Relaxed structures: Ga5AlN4As2

In Ga5AlN4As2, every Ga atom was replaced by B or In. Each began in the structure of Ga5AlN4As2, and the atoms and the lattice relaxed within its symmetry.

B5AlN4As2 (P3m1), relaxed in r2SCAN:
{"group": "P3m1", "cell": {"a": 2.943, "c": 14.759}, "sites": [["Al", "1a", 0, 0, 0.4744], ["As", "1a", 0, 0, 0.6396], ["As", "1c", "2/3", "1/3", 0.1226], ["B", "1a", 0, 0, 0.1829], ["B", "1a", 0, 0, 0.8442], ["B", "1c", "2/3", "1/3", 0.3255], ["B", "1c", "2/3", "1/3", 0.7026], ["B", "1c", "2/3", "1/3", 0.9834], ["N", "1a", 0, 0, 0.2889], ["N", "1a", 0, 0, 0.9493], ["N", "1c", "2/3", "1/3", 0.4281], ["N", "1c", "2/3", "1/3", 0.8086]]}

B5AlN4As2 (P3m1), relaxed in PBEsol:
{"group": "P3m1", "cell": {"a": 2.915, "c": 14.826}, "sites": [["Al", "1a", 0, 0, 0.4755], ["As", "1a", 0, 0, 0.6393], ["As", "1c", "2/3", "1/3", 0.1212], ["B", "1a", 0, 0, 0.184], ["B", "1a", 0, 0, 0.8442], ["B", "1c", "2/3", "1/3", 0.3249], ["B", "1c", "2/3", "1/3", 0.7048], ["B", "1c", "2/3", "1/3", 0.9824], ["N", "1a", 0, 0, 0.2882], ["N", "1a", 0, 0, 0.9495], ["N", "1c", "2/3", "1/3", 0.4264], ["N", "1c", "2/3", "1/3", 0.8097]]}

B5AlN4As2 (P3m1), relaxed in HSE06:
{"group": "P3m1", "cell": {"a": 2.936, "c": 14.699}, "sites": [["Al", "1a", 0, 0, 0.4742], ["As", "1a", 0, 0, 0.6405], ["As", "1c", "2/3", "1/3", 0.1226], ["B", "1a", 0, 0, 0.1831], ["B", "1a", 0, 0, 0.8438], ["B", "1c", "2/3", "1/3", 0.3251], ["B", "1c", "2/3", "1/3", 0.7024], ["B", "1c", "2/3", "1/3", 0.9826], ["N", "1a", 0, 0, 0.2894], ["N", "1a", 0, 0, 0.9493], ["N", "1c", "2/3", "1/3", 0.4284], ["N", "1c", "2/3", "1/3", 0.8087]]}

In5AlN4As2 (P3m1), relaxed in HSE06:
{"group": "P3m1", "cell": {"a": 3.663, "c": 18.796}, "sites": [["Al", "1a", 0, 0, 0.4799], ["As", "1a", 0, 0, 0.611], ["As", "1c", "2/3", "1/3", 0.1213], ["In", "1a", 0, 0, 0.1936], ["In", "1a", 0, 0, 0.8309], ["In", "1c", "2/3", "1/3", 0.3412], ["In", "1c", "2/3", "1/3", 0.6829], ["In", "1c", "2/3", "1/3", 0.9795], ["N", "1a", 0, 0, 0.3085], ["N", "1a", 0, 0, 0.9464], ["N", "1c", "2/3", "1/3", 0.4575], ["N", "1c", "2/3", "1/3", 0.7973]]}

In5AlN4As2 (P3m1), relaxed in HISS:
{"group": "P3m1", "cell": {"a": 3.643, "c": 18.634}, "sites": [["Al", "1a", 0, 0, 0.4802], ["As", "1a", 0, 0, 0.6116], ["As", "1c", "2/3", "1/3", 0.1214], ["In", "1a", 0, 0, 0.1929], ["In", "1a", 0, 0, 0.8312], ["In", "1c", "2/3", "1/3", 0.3408], ["In", "1c", "2/3", "1/3", 0.6829], ["In", "1c", "2/3", "1/3", 0.9799], ["N", "1a", 0, 0, 0.308], ["N", "1a", 0, 0, 0.9466], ["N", "1c", "2/3", "1/3", 0.457], ["N", "1c", "2/3", "1/3", 0.7976]]}
